Relaxed structures: Cs4CdZnPb2

One point defect at a time was put into Cs4CdZnPb2: Zn vacancy; Cd vacancy. The perfect cell has 32 atoms. Its lattice was held, and the atoms relaxed.

Cs4CdZnPb2 (C2/m), relaxed in LDA (CP2K):
{"group": "C2/m", "cell": {"a": 8.258, "b": 11.695, "c": 6.884, "beta": 90.66}, "sites": [["Cd", "2a", 0, 0, 0], ["Cs", "8j", 0.1574, 0.3327, 0.7507], ["Pb", "4i", 0.2482, 0, 0.7359], ["Zn", "2c", 0, 0, 0.5]]}

A neutral Zn vacancy in Cs4CdZnPb2 (C2/m), 32-atom cell, spin-polarized, relaxed in r2SCAN (our DFT code):
{"group": "C2/m", "cell": {"a": 14.298, "b": 24.347, "c": 11.116, "beta": 129.36}, "sites": [["Cd", "4h", 0, 0.254, 0.5], ["Cd", "4i", 0.246, 0, 0.9832], ["Cs", "8j", 0.0456, 0.3313, 0.8491], ["Cs", "8j", 0.0483, 0.1656, 0.8422], ["Cs", "8j", 0.202, 0.0844, 0.657], ["Cs", "8j", 0.2054, 0.4168, 0.6632], ["Pb", "4i", 0.0005, 0.5, 0.8453], ["Pb", "4i", 0.0104, 0, 0.2464], ["Pb", "8j", 0.2473, 0.2467, 0.2585], ["Zn", "2a", 0, 0, 0], ["Zn", "4f", 0.25, 0.25, 0.5]]}

A neutral Zn vacancy in Cs4CdZnPb2 (C2/m), 32-atom cell, spin-polarized, relaxed in PBEsol (our DFT code):
{"group": "C2/m", "cell": {"a": 13.997, "b": 23.914, "c": 10.934, "beta": 129.2}, "sites": [["Cd", "4h", 0, 0.2461, 0.5], ["Cd", "4i", 0.2447, 0.5, 0.9827], ["Cs", "8j", 0.0456, 0.168, 0.8485], ["Cs", "8j", 0.0477, 0.3348, 0.8417], ["Cs", "8j", 0.2013, 0.4149, 0.6566], ["Cs", "8j", 0.2048, 0.0838, 0.6634], ["Pb", "4i", 0.0014, 0, 0.1533], ["Pb", "4i", 0.0147, 0.5, 0.2531], ["Pb", "8j", 0.2444, 0.2533, 0.2525], ["Zn", "2b", 0, 0.5, 0], ["Zn", "4f", 0.25, 0.25, 0.5]]}

A neutral Zn vacancy in Cs4CdZnPb2 (C2/m), 32-atom cell, spin-polarized, relaxed in r2SCAN+rVV10 (our DFT code):
{"group": "C2/m", "cell": {"a": 14.047, "b": 24.004, "c": 10.945, "beta": 129.18}, "sites": [["Cd", "4h", 0, 0.2464, 0.5], ["Cd", "4i", 0.2444, 0.5, 0.9844], ["Cs", "8j", 0.0469, 0.1686, 0.8505], ["Cs", "8j", 0.0488, 0.3351, 0.8438], ["Cs", "8j", 0.2004, 0.0831, 0.6554], ["Cs", "8j", 0.2007, 0.415, 0.6568], ["Pb", "4i", 0.0008, 0, 0.1573], ["Pb", "4i", 0.014, 0.5, 0.2517], ["Pb", "8j", 0.2455, 0.2537, 0.2546], ["Zn", "2b", 0, 0.5, 0], ["Zn", "4f", 0.25, 0.25, 0.5]]}

A neutral Zn vacancy in Cs4CdZnPb2 (C2/m), 32-atom cell, spin-polarized, relaxed in LDA (CP2K):
{"group": "C2/m", "cell": {"a": 13.768, "b": 23.39, "c": 10.69, "beta": 129.43}, "sites": [["Cd", "4h", 0, 0.2458, 0.5], ["Cd", "4i", 0.2464, 0.5, 0.9852], ["Cs", "8j", 0.0457, 0.1677, 0.8477], ["Cs", "8j", 0.0476, 0.3346, 0.8405], ["Cs", "8j", 0.2004, 0.4148, 0.6575], ["Cs", "8j", 0.2032, 0.0834, 0.6606], ["Pb", "4i", 0.003, 0, 0.1551], ["Pb", "4i", 0.0137, 0.5, 0.2526], ["Pb", "8j", 0.2438, 0.2536, 0.2517], ["Zn", "2b", 0, 0.5, 0], ["Zn", "4f", 0.25, 0.25, 0.5]]}

A neutral Cd vacancy in Cs4CdZnPb2 (C2/m), 32-atom cell, relaxed in r2SCAN (our DFT code):
{"group": "C2/m", "cell": {"a": 14.298, "b": 24.347, "c": 11.116, "beta": 129.36}, "sites": [["Cd", "2b", 0, 0.5, 0], ["Cd", "4f", 0.25, 0.25, 0.5], ["Cs", "8j", 0.0321, 0.417, 0.3289], ["Cs", "8j", 0.0449, 0.0833, 0.3359], ["Cs", "8j", 0.195, 0.1697, 0.1499], ["Cs", "8j", 0.2093, 0.3352, 0.1624], ["Pb", "4i", 0.157, 0, 0.1388], ["Pb", "4i", 0.2483, 0.5, 0.2532], ["Pb", "8j", 0.0027, 0.2541, 0.7417], ["Zn", "4h", 0, 0.2549, 0.5], ["Zn", "4i", 0.2271, 0, 0.9664]]}

A neutral Cd vacancy in Cs4CdZnPb2 (C2/m), 32-atom cell, relaxed in PBEsol (our DFT code):
{"group": "C2/m", "cell": {"a": 13.997, "b": 23.914, "c": 10.934, "beta": 129.2}, "sites": [["Cd", "2b", 0, 0.5, 0], ["Cd", "4f", 0.25, 0.25, 0.5], ["Cs", "8j", 0.0324, 0.4164, 0.3294], ["Cs", "8j", 0.0445, 0.0839, 0.3361], ["Cs", "8j", 0.1955, 0.1691, 0.1508], ["Cs", "8j", 0.2088, 0.3356, 0.1625], ["Pb", "4i", 0.1544, 0, 0.1383], ["Pb", "4i", 0.2495, 0, 0.7396], ["Pb", "8j", 0.0057, 0.2539, 0.7477], ["Zn", "4h", 0, 0.2549, 0.5], ["Zn", "4i", 0.2284, 0, 0.9661]]}

A neutral Cd vacancy in Cs4CdZnPb2 (C2/m), 32-atom cell, relaxed in r2SCAN+rVV10 (our DFT code):
{"group": "C2/m", "cell": {"a": 14.047, "b": 24.004, "c": 10.945, "beta": 129.18}, "sites": [["Cd", "2b", 0, 0.5, 0], ["Cd", "4f", 0.25, 0.25, 0.5], ["Cs", "8j", 0.0338, 0.4173, 0.3349], ["Cs", "8j", 0.0443, 0.084, 0.3364], ["Cs", "8j", 0.1943, 0.1695, 0.1488], ["Cs", "8j", 0.2077, 0.3357, 0.1603], ["Pb", "4i", 0.1586, 0, 0.1414], ["Pb", "4i", 0.2496, 0.5, 0.2589], ["Pb", "8j", 0.0046, 0.2543, 0.7456], ["Zn", "4h", 0, 0.2549, 0.5], ["Zn", "4i", 0.2299, 0, 0.9671]]}

A neutral Cd vacancy in Cs4CdZnPb2 (C2/m), 32-atom cell, relaxed in HSE06 (our DFT code):
{"group": "C2/m", "cell": {"a": 14.384, "b": 24.49, "c": 11.24, "beta": 129.26}, "sites": [["Cd", "2b", 0, 0.5, 0], ["Cd", "4f", 0.25, 0.25, 0.5], ["Cs", "8j", 0.0379, 0.416, 0.3335], ["Cs", "8j", 0.0448, 0.0834, 0.3365], ["Cs", "8j", 0.1944, 0.1689, 0.1473], ["Cs", "8j", 0.2077, 0.3352, 0.1601], ["Pb", "4i", 0.1546, 0, 0.1382], ["Pb", "4i", 0.2479, 0.5, 0.2519], ["Pb", "8j", 0.0021, 0.2539, 0.7411], ["Zn", "4h", 0, 0.2547, 0.5], ["Zn", "4i", 0.2267, 0, 0.9675]]}

A neutral Cd vacancy in Cs4CdZnPb2 (C2/m), 32-atom cell, relaxed in LDA (CP2K):
{"group": "C2/m", "cell": {"a": 13.768, "b": 23.39, "c": 10.69, "beta": 129.43}, "sites": [["Cd", "2b", 0, 0.5, 0], ["Cd", "4f", 0.25, 0.25, 0.5], ["Cs", "8j", 0.0357, 0.4169, 0.3334], ["Cs", "8j", 0.0435, 0.0844, 0.3362], ["Cs", "8j", 0.196, 0.1686, 0.1519], ["Cs", "8j", 0.2081, 0.3352, 0.1625], ["Pb", "4i", 0.1543, 0, 0.1406], ["Pb", "4i", 0.2483, 0, 0.741], ["Pb", "8j", 0.0063, 0.2541, 0.7484], ["Zn", "4h", 0, 0.2549, 0.5], ["Zn", "4i", 0.2283, 0, 0.9687]]}
